Triclinic In3Ga3P2SbAs3 from first principles

This crystal was derived from In3Ga3P2Sb4 (C222; itself made from InGaSb2 by substitution) by replacing 75% of the Sb by As in an ordered pattern.

VASP relaxed the cell in r2SCAN, with PBE PAW potentials (P, Ga_d, As, In_d, Sb), a 450 eV cutoff, Gaussian smearing of 0.02 eV. That geometry also served for G0W0@r2SCAN (VASP).

Computing times, on virtual CPUs of a shared Intel Xeon server
Method | k-points | One run
r2SCAN (VASP) | 5×5×5 | 4 min on 16 CPUs
HSE06 (VASP) | 3×3×3 | 25 min on 16 CPUs
G0W0@r2SCAN (VASP) | 3×3×3 | 98 min on 16 CPUs
evGW0@r2SCAN (VASP) | 2×2×2 | 28 min on 16 CPUs
One run is the wall time to compute the 12-atom cell from scratch, at fixed geometry with those k-points, plus any analysis of its bands, orbitals and charges, which differs between methods.

The G0W0@r2SCAN gap is rough, as its basis and k-mesh aren't fully converged. Spin-orbit coupling is left out of the properties listed below, though the crystal holds Sb. The formation energy's elemental references include orthorhombic P.

Triclinic, P1 (No. 1), with a = 5.878 Å, b = 5.929 Å, c = 9.283 Å, α = 90.0°, β = 108.3°, γ = 90.0°
P (0.495, 0.769, 0.494), (0.997, 0.229, 0.498)
Ga (0.671, 0.004, 0.342), (0.015, 0.990, 0.008), (0.316, 0.991, 0.650)
In (0.495, 0.514, 0.008), (0.834, 0.512, 0.653), (0.170, 0.493, 0.340)
As (0.840, 0.769, 0.177), (0.339, 0.229, 0.172), (0.165, 0.770, 0.829)
Sb (0.664, 0.231, 0.831)

Property | Method and value
Band gap (eV) | r2SCAN gives 0.38, G0W0@r2SCAN gives 0.79
Formation energy (eV/atom) | r2SCAN gives −0.351
Volume per atom (Å³) | r2SCAN gives 25.59
Harmonic-mean electron mass (m_e) | r2SCAN gives 0.038

The self-consistent evGW0@r2SCAN in the program VASP gives a band gap of 0.77 eV. PBEsol in the program VASP disagrees on the band gap, giving 0.00 eV. BEEF-vdW typically makes a semiconductor's gap 0.9 eV too narrow. BEEF-vdW in the program VASP disagrees on the band gap, giving 0.02 eV.

At 0 K, the machine-learned potential MACE-MPA-0+D3(BJ) finds no imaginary vibration in a supercell of 24 atoms. Its r2SCAN energy of mixing from In3Ga3P2Sb4 and In3Ga3P2As4 in the C222 structure is +9 meV/atom.